Relaxed structures from a DFT study of In on Y's site in Y3Al5O12 (Ia-3d)

They can include metastable forms and reference structures, such as a clean host or a free molecule. Learned potentials proposed many of the starting structures, and made any amorphous part.

A periodic cell (Al20InO48Y11), relaxed in r2SCAN:
80
Lattice="6.0052 6.0052 -6.0052 6.0052 6.0052 6.0052 6.0052 -6.0052 -6.0052" pbc="T T T"
O 11.712 0.602 -10.203
Al 10.547 -0.001 -9.011
Al 9.016 2.998 -9.011
Al 14.999 2.998 -9.006
O 13.227 2.403 -8.629
O 9.398 1.206 -8.411
Al 12.01 3.002 -7.503
O 8.412 3.364 -7.224
O 7.792 -0.369 -6.617
O 6.615 -4.216 -6.382
O 11.406 1.786 -6.373
O 12.611 4.219 -6.369
Al 9.009 -1.5 -6.011
Y 9.008 1.497 -6.011
Al 9.011 4.499 -6.007
Y 15.017 4.51 -6.005
Al 6.021 5.998 -6.004
Al 12.005 6.005 -6.003
O 6.604 1.785 -5.647
O 10.233 -0.371 -5.419
O 7.794 5.624 -5.41
O 13.797 6.374 -5.402
O 8.404 -2.631 -4.796
O 14.416 2.641 -4.793
O 9.617 3.368 -4.794
Y 6.019 -3.006 -4.507
Al 6.005 3.003 -4.512
Y 12.011 3.007 -4.502
O 6.374 -0.605 -4.222
O 12.381 0.606 -4.218
O 11.623 5.405 -4.213
O 8.642 1.21 -3.612
O 15.403 4.798 -3.606
O 9.307 7.195 -3.605
O 4.795 2.396 -3.375
O 7.222 3.599 -3.386
O 13.23 8.398 -3.372
Y 4.505 0.001 -3.005
Al 7.505 -0.001 -3.006
Y 10.511 -0.002 -3.003
Al 3.012 3.006 -3.006
Al 8.995 3.005 -3.013
In 7.505 6.001 -3.004
Al 10.474 6.004 -3.006
Y 13.512 6.003 -3.008
O 4.795 -2.399 -2.637
O 10.789 2.413 -2.636
O 13.231 3.608 -2.637
O 8.641 -1.213 -2.399
O 2.635 1.217 -2.402
O 9.31 4.811 -2.404
O 6.376 0.603 -1.789
O 5.704 5.403 -1.811
O 11.623 6.604 -1.798
Y 6.018 3.004 -1.506
Al 12.011 3.005 -1.505
Y 12.011 9.007 -1.507
O 8.404 2.628 -1.218
O 3.615 3.376 -1.219
O 9.615 8.641 -1.218
O 4.217 -0.371 -0.609
O 10.233 0.372 -0.59
O 7.794 6.387 -0.606
O 11.399 4.218 -0.377
Y 2.994 1.494 -0.001
Al 9.01 1.501 0.001
Y 8.996 4.505 -0.005
Al 6.021 6.01 -0.007
Al 12.005 6.003 -0.008
Al 9.012 7.511 -0.004
O 5.395 1.786 0.372
O 6.613 4.214 0.371
O 11.406 10.223 0.363
O 10.221 6.372 0.602
O 9.622 2.629 1.214
Al 6.006 2.998 1.501
O 8.642 4.788 2.396
O 4.782 3.59 2.63
Al 7.511 6.005 2.999
O 6.375 5.4 4.211

A periodic cell (Al20InO48Y11, charge +2), relaxed in r2SCAN:
80
Lattice="6.0052 6.0052 -6.0052 6.0052 6.0052 6.0052 6.0052 -6.0052 -6.0052" pbc="T T T"
O 11.732 0.587 -10.21
Al 9.038 -2.969 -9.016
Al 10.556 -0.018 -9.017
O 13.22 2.426 -8.616
O 9.417 1.201 -8.424
Al 11.983 3.004 -7.493
O 8.436 3.33 -7.211
O 7.792 -0.366 -6.62
O 11.426 1.753 -6.389
O 12.565 4.22 -6.359
O 6.676 -4.301 -6.331
Al 9.002 -1.487 -5.996
Y 9.018 1.454 -6.03
Al 9.118 4.358 -5.977
Y 14.945 4.521 -6.049
Al 11.982 6 -5.974
O 6.578 1.799 -5.678
O 10.235 -0.375 -5.4
O 13.758 6.397 -5.417
O 7.704 5.043 -5.013
O 8.39 -2.622 -4.794
O 14.46 2.652 -4.791
O 9.758 3.273 -4.773
Al 5.895 3.035 -4.653
Y 6.005 -2.993 -4.496
Y 12.08 2.962 -4.487
O 6.38 -0.587 -4.221
O 12.392 0.592 -4.195
O 11.62 5.399 -4.212
O 7.306 4.005 -3.971
O 8.599 1.288 -3.581
O 15.403 4.799 -3.611
O 9.271 7.184 -3.648
O 4.901 2.475 -3.351
O 13.227 8.396 -3.372
Al 8.995 -2.975 -3.012
Y 4.501 -0.02 -3.025
Al 7.486 0.033 -2.993
Y 10.509 -0.001 -3.007
Al 9.18 2.997 -2.997
Al 10.462 5.998 -3.023
Y 13.511 6.003 -3.005
Al 15.015 8.994 -3.012
In 7.508 6.229 -2.779
O 4.785 -2.387 -2.637
O 10.859 2.373 -2.585
O 13.267 3.593 -2.613
O 8.627 -1.19 -2.413
O 2.683 1.242 -2.411
O 9.288 4.804 -2.417
O 6.325 0.594 -1.764
O 5.741 5.363 -1.826
O 11.602 6.592 -1.804
Al 12.083 2.969 -1.468
Y 12 8.985 -1.547
Y 5.993 2.984 -1.439
O 8.34 2.679 -1.3
O 9.592 8.627 -1.253
O 3.637 3.38 -1.195
O 10.162 0.419 -0.631
O 7.799 6.403 -0.58
O 4.109 -0.347 -0.531
O 11.43 4.186 -0.366
Al 11.842 0.007 -0.007
Al 8.938 1.536 -0.036
Y 3.015 1.563 -0.022
Y 9.01 4.522 0.006
Al 6.019 5.999 0.025
Al 12.009 5.998 -0.017
Al 9.037 7.523 -0.001
O 11.259 10.243 0.267
O 5.372 1.81 0.375
O 6.625 4.216 0.379
O 10.231 6.376 0.614
O 9.588 2.64 1.181
Al 6.012 3.014 1.512
O 8.633 4.787 2.412
O 4.78 3.61 2.625
Al 7.529 6.018 3.032
O 6.415 5.429 4.286

A periodic cell (Al20InO48Y11, charge -2), relaxed in r2SCAN:
80
Lattice="6.0052 6.0052 -6.0052 6.0052 6.0052 6.0052 6.0052 -6.0052 -6.0052" pbc="T T T"
O 11.446 0.677 -10.333
Al 9.006 -2.999 -8.989
Al 10.526 0.004 -9.002
O 13.252 2.62 -8.625
O 9.369 1.226 -8.412
Al 12.012 3.045 -7.492
O 8.411 3.346 -7.227
O 7.82 -0.369 -6.612
O 6.613 -4.206 -6.388
O 11.407 1.81 -6.374
O 12.623 4.234 -6.338
Al 9.036 -1.502 -6.012
Al 6.023 -0.009 -6
Al 12.005 -0.004 -5.988
Y 9.02 1.496 -6
Al 9.02 4.5 -6.037
Y 15.028 4.521 -5.998
O 6.617 1.777 -5.658
O 7.78 5.632 -5.608
O 10.215 -0.362 -5.35
O 13.823 6.382 -5.386
O 8.415 -2.609 -4.792
O 14.417 2.668 -4.772
O 9.626 3.382 -4.802
Y 6.023 -3.049 -4.482
Al 6.007 2.968 -4.505
Y 12.011 3.007 -4.484
O 6.388 -0.579 -4.207
O 12.358 0.63 -4.186
O 11.663 5.42 -4.218
O 9.585 7.339 -3.671
O 8.676 1.194 -3.621
O 15.375 4.786 -3.586
O 4.775 2.396 -3.372
O 7.247 3.396 -3.374
O 13.213 8.398 -3.369
Y 4.505 0.003 -2.997
Al 7.528 0.004 -2.997
Y 10.52 0.005 -2.995
Al 9.03 2.995 -2.987
In 7.518 6.007 -2.997
Al 10.506 6.009 -2.996
Y 13.519 6.008 -2.996
O 4.775 -2.389 -2.623
O 10.819 2.36 -2.63
O 13.215 3.619 -2.623
O 8.675 -1.185 -2.372
O 2.632 1.215 -2.412
O 9.584 4.68 -2.322
O 6.387 0.586 -1.786
O 11.663 6.599 -1.775
O 5.441 5.335 -1.665
Al 11.999 3.019 -1.491
Y 6.024 3.056 -1.516
Y 12.013 9.012 -1.502
O 8.415 2.617 -1.2
O 3.579 3.328 -1.201
O 9.626 8.637 -1.191
O 4.247 -0.371 -0.603
O 10.214 0.37 -0.645
O 7.781 6.386 -0.381
O 11.451 4.214 -0.316
Al 6.022 0.016 0.006
Al 12.002 0.012 -0.006
Al 9.036 1.508 0.019
Y 9.004 4.524 -0.041
Al 9.022 7.519 0.044
Y 2.997 1.486 0.054
O 5.445 1.799 0.326
O 6.613 4.212 0.394
O 11.406 10.209 0.383
O 10.253 6.384 0.615
O 9.582 2.683 1.215
Al 5.993 2.993 1.502
O 8.637 4.797 2.423
O 4.814 3.653 2.643
Al 3.025 3.019 3
Al 9.005 3.007 2.997
Al 7.499 6.009 3.009
O 6.353 5.382 4.198

A periodic cell (Al20InO48Y11, charge -1, atomic moments summing to 0.8 μB), relaxed in r2SCAN:
80
Lattice="6.0052 6.0052 -6.0052 6.0052 6.0052 6.0052 6.0052 -6.0052 -6.0052" pbc="T T T"
O 11.576 0.652 -10.265
Al 10.534 0.004 -9.002
O 13.244 2.511 -8.626
O 9.384 1.219 -8.404
Al 12.015 3.025 -7.493
O 8.412 3.359 -7.221
O 7.807 -0.366 -6.609
O 6.617 -4.207 -6.382
O 11.409 1.798 -6.372
O 12.621 4.228 -6.35
Al 9.025 -1.498 -6.008
Al 6.014 -0.001 -6.001
Y 9.021 1.502 -5.998
Al 9.02 4.501 -6.017
Y 15.026 4.514 -6
O 6.616 1.784 -5.648
O 7.789 5.633 -5.506
O 10.228 -0.366 -5.382
O 13.812 6.379 -5.389
O 8.411 -2.615 -4.791
O 14.418 2.655 -4.777
O 9.625 3.38 -4.79
Y 6.021 -3.015 -4.488
Al 6.009 2.987 -4.505
Y 12.011 3.006 -4.493
O 6.388 -0.587 -4.212
O 12.373 0.62 -4.199
O 11.649 5.413 -4.21
O 8.66 1.207 -3.612
O 15.389 4.795 -3.594
O 9.454 7.271 -3.645
O 4.786 2.399 -3.372
O 7.239 3.499 -3.373
O 13.226 8.402 -3.366
Al 3.009 -3.001 -3
Y 4.512 0.004 -2.996
Al 7.522 0.004 -2.996
Y 10.517 0.004 -2.997
Al 3.009 3.01 -2.992
Al 9.016 3.003 -2.992
In 7.508 5.999 -3
Al 10.498 6.009 -2.996
Y 13.52 6.009 -2.997
O 4.787 -2.391 -2.621
O 10.805 2.391 -2.626
O 13.226 3.617 -2.627
O 8.66 -1.2 -2.381
O 2.636 1.22 -2.405
O 9.456 4.746 -2.348
O 6.388 0.595 -1.781
O 11.648 6.606 -1.782
O 5.57 5.361 -1.733
Y 6.023 3.024 -1.505
Al 12.009 3.016 -1.495
Y 12.012 9.013 -1.5
O 8.411 2.622 -1.202
O 3.599 3.358 -1.209
O 9.624 8.638 -1.203
O 4.236 -0.371 -0.602
O 10.229 0.374 -0.611
O 7.789 6.385 -0.487
O 11.429 4.222 -0.345
Al 0.007 0.007 0.002
Al 6.014 0.009 0.009
Y 3 1.496 0.022
Al 9.025 1.506 0.016
Y 9.004 4.516 -0.011
Al 6.013 6.006 0.01
Al 9.019 7.517 0.025
O 5.424 1.792 0.357
O 6.616 4.214 0.39
O 11.408 10.22 0.379
O 10.241 6.384 0.614
O 9.604 2.655 1.221
Al 6.004 2.997 1.508
O 8.641 4.794 2.418
O 4.799 3.622 2.639
Al 3.01 3.009 3.005
Al 7.506 6.01 3.009
O 6.368 5.394 4.212

A periodic cell (Al40InO96Y23), relaxed in r2SCAN:
160
Lattice="0 0 -12.0104 0 12.0104 0 12.0104 0 0" pbc="T T T"
Y 2.989 1.493 -12.006
Al 9.005 1.499 -12.005
Al 3.004 4.499 -12.008
Y 9.011 4.5 -12.007
Al 6.006 6.004 -12.009
Y 9.009 10.511 -12.009
Al 0.016 12 -12.006
Al 5.998 12.008 -12.008
O 5.393 1.783 -11.632
O 6.61 4.215 -11.638
O 0.603 7.791 -11.647
O 11.4 10.22 -11.647
O 7.788 0.366 -11.402
O 4.219 5.633 -11.403
O 10.223 6.372 -11.405
O 1.789 11.624 -11.414
O 9.62 2.624 -10.791
O 2.394 3.371 -10.792
O 8.407 8.642 -10.796
O 3.613 9.37 -10.797
Y 0.013 2.998 -10.505
Al 6.008 2.998 -10.507
Y 6.004 9.009 -10.507
Al 12.007 9.008 -10.517
O 11.702 0.602 -10.203
O 0.369 5.4 -10.222
O 6.373 6.612 -10.22
O 5.62 11.407 -10.217
O 3.313 1.196 -9.61
O 8.639 4.788 -9.612
O 2.634 7.218 -9.614
O 9.393 10.801 -9.611
O 7.226 2.393 -9.374
O 4.784 3.587 -9.378
O 10.798 8.4 -9.378
O 1.214 9.605 -9.393
In 1.502 0.001 -9.006
Al 4.473 0 -9.008
Y 7.507 -0.001 -9.008
Al 10.54 0 -9.008
Al 2.988 2.999 -8.998
Al 9.015 3 -9.006
Al 1.5 6.005 -9.008
Y 4.503 6.006 -9.007
Al 7.508 6.005 -9.007
Y 10.508 6.006 -9.008
Al 2.987 9.012 -9.017
Al 9.015 9.01 -9.01
O 1.214 2.408 -8.623
O 10.798 3.611 -8.636
O 4.783 8.423 -8.637
O 7.226 9.616 -8.641
O 9.393 1.209 -8.405
O 2.634 4.793 -8.401
O 8.639 7.222 -8.402
O 3.312 10.815 -8.406
O 5.62 0.603 -7.799
O 6.372 5.398 -7.795
O 0.369 6.61 -7.793
O 11.701 11.408 -7.811
Y 6.005 3.001 -7.509
Al 12.007 3.003 -7.499
Y 0.014 9.013 -7.512
Al 6.008 9.013 -7.509
O 3.614 2.64 -7.218
O 8.407 3.368 -7.219
O 2.395 8.639 -7.223
O 9.621 9.386 -7.225
O 1.788 0.385 -6.602
O 10.223 5.638 -6.61
O 4.219 6.377 -6.611
O 7.787 11.643 -6.614
O 11.399 1.79 -6.368
O 0.603 4.22 -6.369
O 6.61 7.796 -6.377
O 5.392 10.227 -6.383
Al 0.015 0.009 -6.009
Al 5.998 0.002 -6.007
Al 3.006 1.509 -6.005
Y 9.008 1.498 -6.006
Y 3.002 4.509 -6.002
Al 9.008 4.505 -6.005
Al 0 6.008 -6.004
Al 6.006 6.007 -6.006
Al 3.004 7.511 -6.007
Y 9.011 7.51 -6.008
Y 2.989 10.514 -6.01
Al 9.005 10.512 -6.01
O 6.607 1.788 -5.639
O 5.403 4.218 -5.636
O 11.405 7.795 -5.639
O 0.609 10.226 -5.636
O 4.215 0.371 -5.397
O 7.794 5.638 -5.403
O 1.789 6.378 -5.401
O 10.23 11.64 -5.42
O 2.4 2.639 -4.788
O 9.611 3.371 -4.789
O 3.609 8.642 -4.792
O 8.403 9.38 -4.793
Y 0 3.005 -4.499
Al 6.005 3.002 -4.503
Al -0.001 9.01 -4.508
Y 6.003 9.011 -4.507
O 0.369 0.606 -4.215
O 11.642 5.402 -4.216
O 5.638 6.611 -4.218
O 6.374 11.406 -4.219
O 8.641 1.212 -3.609
O 3.372 4.791 -3.606
O 9.376 7.22 -3.608
O 2.635 10.796 -3.607
O 4.791 2.398 -3.369
O 7.22 3.604 -3.369
O 1.214 8.403 -3.375
O 10.795 9.614 -3.374
Al 1.503 -0.001 -3.002
Y 4.505 0 -3.001
Al 7.506 0 -3.002
Y 10.51 0 -3.002
Al 3.003 3.003 -3
Al 9.008 3.001 -3.001
Y 1.502 6.005 -3.003
Al 4.505 6.005 -3.002
Y 7.507 6.005 -3.002
Al 10.509 6.005 -3.002
Al 3.003 9.007 -3.005
Al 9.008 9.008 -3.004
O 10.795 2.396 -2.631
O 1.214 3.607 -2.63
O 7.22 8.405 -2.636
O 4.791 9.613 -2.635
O 2.634 1.214 -2.398
O 9.376 4.79 -2.397
O 3.372 7.219 -2.4
O 8.641 10.797 -2.395
O 6.374 0.605 -1.786
O 5.637 5.399 -1.787
O 11.642 6.608 -1.788
O 0.369 11.404 -1.79
Al -0.001 3.001 -1.497
Y 6.003 2.999 -1.497
Y 0.001 9.005 -1.505
Al 6.005 9.008 -1.502
O 8.404 2.63 -1.212
O 3.608 3.368 -1.213
O 9.611 8.638 -1.216
O 2.4 9.37 -1.217
O 10.23 0.37 -0.584
O 1.789 5.632 -0.605
O 7.794 6.372 -0.602
O 4.216 11.638 -0.608
O 0.609 1.784 -0.369
O 11.405 4.216 -0.366
O 5.402 7.792 -0.369
O 6.607 10.222 -0.366
Al 0 6.003 0
Y 3.002 7.501 -0.003
Al 9.009 7.505 0.001
Al 3.007 10.501 0

A periodic cell (Al40InO96Y23, charge +2), relaxed in r2SCAN:
160
Lattice="0 0 -12.0104 0 12.0104 0 12.0104 0 0" pbc="T T T"
Al 8.952 1.509 -11.996
Al 3.002 4.509 -11.999
Al 3.109 10.361 -11.995
Al 5.977 12.005 -11.988
O 0.584 7.794 -11.679
O 11.267 10.229 -11.738
O 5.373 1.782 -11.633
O 6.61 4.208 -11.64
O 7.756 0.359 -11.399
O 4.219 5.628 -11.387
O 10.235 6.366 -11.405
O 1.702 11.041 -11.021
O 9.619 2.614 -10.791
O 2.386 3.375 -10.794
O 8.453 8.636 -10.808
O 3.746 9.281 -10.789
Al 11.905 9.025 -10.658
Y 0.002 3.007 -10.495
Al 6.011 2.994 -10.509
Y 6.073 8.958 -10.521
O 11.728 0.58 -10.21
O 0.382 5.411 -10.225
O 6.391 6.608 -10.231
O 5.61 11.394 -10.218
O 1.298 10.008 -9.98
O 3.271 1.183 -9.643
O 8.648 4.782 -9.616
O 2.603 7.293 -9.6
O 9.404 10.801 -9.624
O 7.227 2.386 -9.378
O 4.783 3.584 -9.382
O 10.908 8.47 -9.359
Y 7.507 0 -9.009
Al 3 3.038 -9.005
Al 9.012 2.993 -9.006
Al 1.5 6.036 -9.008
Y 4.523 5.997 -9.006
Al 7.529 6.009 -9.015
Y 10.521 5.976 -9.006
Al 3.173 9 -9.013
Al 9.037 9.031 -9.014
Al 4.462 12.007 -9.026
Al 10.552 11.992 -9.011
In 1.502 0.227 -8.78
O 1.214 2.43 -8.602
O 10.799 3.612 -8.638
O 4.853 8.398 -8.617
O 7.258 9.619 -8.649
O 9.414 1.199 -8.407
O 2.638 4.818 -8.421
O 8.683 7.234 -8.436
O 3.287 10.807 -8.428
O 5.6 0.601 -7.809
O 6.383 5.409 -7.805
O 0.363 6.625 -7.788
O 11.742 11.375 -7.824
Y 6.011 3.003 -7.509
Al 11.99 3.023 -7.478
Al 6.062 9.023 -7.499
Y 11.987 8.975 -7.44
O 2.357 8.678 -7.31
O 3.597 2.639 -7.233
O 8.412 3.36 -7.221
O 9.641 9.385 -7.226
O 1.79 0.406 -6.578
O 10.224 5.634 -6.607
O 4.215 6.397 -6.638
O 7.787 11.641 -6.622
O 11.417 1.776 -6.368
O 0.608 4.225 -6.362
O 6.639 7.794 -6.377
O 5.396 10.227 -6.394
Al 2.983 7.525 -6.06
Al 0.003 0.003 -5.97
Al 6.002 0.002 -6.015
Al 3.024 1.53 -5.985
Y 9.003 1.499 -6.004
Y 3.007 4.523 -6.005
Al 9.012 4.495 -6.001
Al 6.007 6.007 -6.013
Al 12.008 5.998 -6.003
Y 8.996 7.497 -6.003
Y 3.002 10.524 -6.001
Al 9.002 10.509 -6.013
O 6.602 1.787 -5.648
O 5.392 4.222 -5.647
O 11.402 7.809 -5.638
O 0.618 10.224 -5.633
O 4.215 0.37 -5.396
O 7.792 5.626 -5.407
O 1.783 6.396 -5.426
O 10.231 11.636 -5.424
O 2.396 2.646 -4.783
O 9.622 3.361 -4.785
O 3.581 8.652 -4.835
O 8.403 9.378 -4.8
Al 6.002 3.007 -4.513
Y 12.007 3.003 -4.485
Al 0.002 9.019 -4.499
Y 6.004 9.003 -4.514
O 0.365 0.587 -4.19
O 11.65 5.399 -4.223
O 5.632 6.611 -4.231
O 6.366 11.402 -4.226
O 8.631 1.203 -3.599
O 3.364 4.785 -3.609
O 9.382 7.212 -3.625
O 2.621 10.793 -3.597
O 4.79 2.4 -3.374
O 7.222 3.601 -3.381
O 1.213 8.399 -3.378
O 10.794 9.631 -3.38
Al 1.503 -0.001 -2.972
Y 4.494 0.002 -3.032
Y 10.491 0.002 -3.01
Al 3.006 3.004 -3.01
Al 9.007 2.995 -3
Y 1.502 5.997 -3.011
Al 4.507 5.997 -3.017
Y 7.507 5.995 -3.013
Al 10.507 5.991 -3.011
Al 3.003 8.996 -3.022
Al 8.998 8.996 -3.018
Al 7.485 12.004 -2.999
O 7.215 8.396 -2.65
O 10.799 2.37 -2.611
O 1.221 3.582 -2.612
O 4.779 9.613 -2.642
O 2.641 1.219 -2.383
O 9.382 4.777 -2.397
O 3.372 7.213 -2.42
O 8.623 10.787 -2.4
O 6.332 0.573 -1.774
O 5.632 5.383 -1.796
O 11.642 6.588 -1.795
O 0.401 11.418 -1.716
Y 11.995 8.977 -1.551
Al 0.02 2.948 -1.483
Y 6.018 3.005 -1.51
Al 5.995 8.984 -1.521
O 8.375 2.631 -1.214
O 3.611 3.37 -1.199
O 9.602 8.615 -1.246
O 2.42 9.338 -1.215
O 10.162 0.391 -0.61
O 1.791 5.63 -0.609
O 7.799 6.357 -0.611
O 4.107 11.659 -0.539
O 11.433 4.173 -0.356
O 5.411 7.762 -0.393
O 6.561 10.21 -0.372
O 0.647 1.698 -0.33
Y 8.941 10.498 -0.05
Y 3.026 1.568 -0.033
Y 9.01 4.494 -0.004
Al 0 5.986 -0.012
Al 6.016 5.99 -0.011
Y 3.019 7.457 -0.031
Al 9.019 7.487 -0.024
Al 11.842 12.005 -0.008

A periodic cell (Al40InO96Y23, charge -2), relaxed in r2SCAN:
160
Lattice="0 0 -12.0104 0 12.0104 0 12.0104 0 0" pbc="T T T"
Y 2.998 1.484 -11.966
Y 9.004 4.506 -12.007
Y 2.998 7.504 -11.998
Al 8.999 7.509 -12.008
Y 9.019 10.514 -11.995
O 5.444 1.798 -11.676
O 0.591 7.778 -11.674
O 6.61 4.221 -11.645
O 11.394 10.209 -11.635
O 1.772 11.639 -11.633
O 7.809 0.369 -11.409
O 4.225 5.634 -11.435
O 10.213 6.377 -11.405
O 9.568 2.668 -10.806
O 2.402 3.394 -10.81
O 8.387 8.635 -10.796
O 3.619 9.383 -10.809
Y 0.003 2.959 -10.491
Al 5.991 3.005 -10.511
Y 5.993 9.023 -10.504
Al 11.999 8.972 -10.516
O 11.433 0.676 -10.345
O 0.369 5.424 -10.225
O 6.384 6.603 -10.235
O 5.655 11.411 -10.232
O 3.579 1.336 -9.683
O 8.629 4.796 -9.613
O 2.673 7.184 -9.641
O 9.357 10.786 -9.607
O 7.204 2.401 -9.377
O 4.814 3.674 -9.373
O 10.762 8.398 -9.383
O 1.23 9.385 -9.379
In 1.501 0 -9.008
Al 4.494 0 -9.008
Y 7.506 -0.001 -9.008
Al 10.519 0 -9.008
Al 3.016 3.014 -9.017
Al 8.993 3.003 -9.013
Al 1.514 6.005 -9.008
Y 4.513 6.005 -9.007
Al 7.502 6.005 -9.008
Y 10.511 6.005 -9.007
Al 3.016 8.996 -8.998
Al 8.994 9.007 -9.003
O 1.23 2.625 -8.636
O 10.763 3.613 -8.631
O 4.814 8.336 -8.642
O 7.204 9.609 -8.638
O 9.357 1.225 -8.41
O 2.673 4.827 -8.374
O 8.629 7.214 -8.402
O 3.579 10.674 -8.332
O 5.655 0.598 -7.783
O 6.383 5.408 -7.781
O 0.368 6.587 -7.791
O 11.432 11.335 -7.671
Y 5.993 2.987 -7.512
Al 11.999 3.039 -7.5
Al 5.991 9.005 -7.505
Y 0.003 9.052 -7.524
O 3.619 2.628 -7.206
O 8.387 3.375 -7.219
O 2.402 8.616 -7.205
O 9.568 9.343 -7.21
O 10.213 5.634 -6.61
O 4.225 6.376 -6.58
O 7.809 11.641 -6.607
O 1.772 0.371 -6.383
O 11.394 1.801 -6.38
O 6.61 7.789 -6.37
O 0.591 4.232 -6.342
O 5.444 10.212 -6.34
Al 3.014 1.508 -5.969
Y 9.019 1.496 -6.021
Y 2.998 4.507 -6.018
Al 8.999 4.501 -6.008
Al 6.006 6.004 -6.003
Al 12.007 6.011 -6.004
Al 3.006 7.509 -5.986
Y 9.003 7.505 -6.009
Y 2.999 10.527 -6.049
Al 9.022 10.507 -6.002
Al 6.019 12.005 -6.004
Al 11.996 12.001 -5.994
O 6.626 1.788 -5.633
O 5.405 4.214 -5.635
O 11.398 7.786 -5.645
O 0.6 10.208 -5.614
O 4.25 0.376 -5.395
O 7.79 5.631 -5.392
O 1.787 6.377 -5.387
O 10.199 11.645 -5.334
O 2.412 2.666 -4.775
O 9.607 3.373 -4.794
O 3.615 8.647 -4.783
O 8.403 9.373 -4.786
Y 0.005 2.99 -4.501
Al 6.013 3 -4.506
Y 6.009 9.012 -4.502
Al 12.006 8.989 -4.506
O 0.329 0.634 -4.181
O 11.635 5.408 -4.214
O 5.643 6.609 -4.213
O 6.383 11.405 -4.212
O 8.629 1.227 -3.599
O 3.378 4.794 -3.6
O 9.37 7.215 -3.607
O 2.633 10.793 -3.584
O 4.799 2.398 -3.374
O 7.223 3.615 -3.376
O 1.214 8.39 -3.375
O 10.788 9.583 -3.374
Al 1.488 0 -3.002
Y 4.502 0 -3.002
Al 7.511 0 -3.002
Y 10.499 0 -3.002
Al 3.006 3.003 -2.997
Al 9.006 3.004 -3.003
Y 1.501 6.005 -3.003
Al 4.508 6.005 -3.002
Y 7.506 6.005 -3.003
Al 10.504 6.005 -3.002
Al 3.006 9.007 -3.008
Al 9.006 9.006 -3.002
O 10.788 2.428 -2.631
O 1.215 3.62 -2.631
O 7.223 8.395 -2.629
O 4.799 9.613 -2.631
O 2.633 1.217 -2.421
O 9.37 4.795 -2.399
O 3.378 7.216 -2.406
O 8.629 10.783 -2.405
O 6.383 0.606 -1.793
O 5.643 5.401 -1.792
O 11.635 6.602 -1.791
O 0.329 11.377 -1.824
Y 6.009 2.999 -1.503
Al 12.006 3.022 -1.499
Y 0.005 9.02 -1.504
Al 6.013 9.011 -1.499
O 8.403 2.638 -1.219
O 3.615 3.363 -1.222
O 9.607 8.637 -1.212
O 2.412 9.344 -1.23
O 10.199 0.365 -0.671
O 1.788 5.633 -0.618
O 7.79 6.379 -0.613
O 4.25 11.634 -0.61
O 0.6 1.802 -0.392
O 11.398 4.225 -0.36
O 5.405 7.796 -0.37
O 6.626 10.222 -0.372
Al 6.019 0.005 -0.001
Al 11.996 0.009 -0.012
Al 9.021 1.503 -0.003
Al 3.006 4.502 -0.018
Al 6.006 6.006 -0.002
Al 12.007 5.999 -0.001
Al 3.014 10.502 -0.036
